Relaxed structures: Rb3PtO2

In Rb3PtO2, every Rb atom was replaced by Na, K or Cs. Each began in the structure of Rb3PtO2, and the atoms and the lattice relaxed within its symmetry.

Na3PtO2 (P42/mnm), unstable to distortion according to a learned potential, relaxed in PBE (VASP):
{"group": "P4_2/mnm", "cell": {"a": 5.738, "c": 6.27}, "sites": [["Na", "2b", 0, 0, 0.5], ["Na", "4d", 0, 0.5, 0.25], ["O", "4g", 0.238, 0.762, 0], ["Pt", "2a", 0, 0, 0]]}

K3PtO2 (P42/mnm), held on the lattice of Rb3PtO2, relaxed in PBE (VASP):
{"group": "P4_2/mnm", "cell": {"a": 6.505, "c": 7.505}, "sites": [["K", "2b", 0, 0, 0.5], ["K", "4d", 0, 0.5, 0.25], ["O", "4g", 0.2132, 0.7868, 0], ["Pt", "2a", 0, 0, 0]]}
